Relaxed structures: Fe5Si3

In Fe5Si3, one Fe atom in 20 (8-fold site) was replaced by V, Nb or Ir. All runs used one cell of 32 atoms, in which the atoms and the lattice relaxed.

V substituting for Fe (8-fold site) in Fe5Si3 (P63/mcm), 1 in 20, spin-polarized, relaxed in r2SCAN:
{"group": "P312", "cell": {"a": 6.733, "c": 9.381}, "sites": [["Fe", "1d", "1/3", "2/3", 0.5], ["Fe", "1e", "2/3", "1/3", 0], ["Fe", "1f", "2/3", "1/3", 0.5], ["Fe", "2h", "1/3", "2/3", 0.2509], ["Fe", "2i", "2/3", "1/3", 0.2514], ["Fe", "6l", 0.004, 0.241, 0.1219], ["Fe", "6l", 0.2385, 0.0015, 0.6208], ["Si", "6l", 0.0014, 0.3967, 0.3731], ["Si", "6l", 0.3971, 0.0052, 0.8683], ["V", "1c", "1/3", "2/3", 0]]}

Nb substituting for Fe (8-fold site) in Fe5Si3 (P63/mcm), 1 in 20, spin-polarized, relaxed in r2SCAN:
{"group": "P312", "cell": {"a": 6.765, "c": 9.521}, "sites": [["Fe", "1d", "1/3", "2/3", 0.5], ["Fe", "1e", "2/3", "1/3", 0], ["Fe", "1f", "2/3", "1/3", 0.5], ["Fe", "2h", "1/3", "2/3", 0.258], ["Fe", "2i", "2/3", "1/3", 0.2536], ["Fe", "6l", 0.004, 0.24, 0.1214], ["Fe", "6l", 0.2401, 0.0016, 0.6175], ["Nb", "1c", "1/3", "2/3", 0], ["Si", "6l", 0.0003, 0.3947, 0.3744], ["Si", "6l", 0.3967, 0.0094, 0.8587]]}

Ir substituting for Fe (8-fold site) in Fe5Si3 (P63/mcm), 1 in 20, spin-polarized, relaxed in r2SCAN (doubtful: the cells may differ in a second way, such as a distortion that only some of them made, so their differences needn't come from the stated change):
{"group": "P312", "cell": {"a": 6.727, "c": 9.439}, "sites": [["Fe", "1d", "1/3", "2/3", 0.5], ["Fe", "1e", "2/3", "1/3", 0], ["Fe", "1f", "2/3", "1/3", 0.5], ["Fe", "2h", "1/3", "2/3", 0.2603], ["Fe", "2i", "2/3", "1/3", 0.2506], ["Fe", "6l", 0.0002, 0.2371, 0.1266], ["Fe", "6l", 0.0005, 0.2373, 0.6241], ["Ir", "1c", "1/3", "2/3", 0], ["Si", "6l", 0.397, 0.0019, 0.376], ["Si", "6l", 0.3975, 0.0051, 0.8685]]}
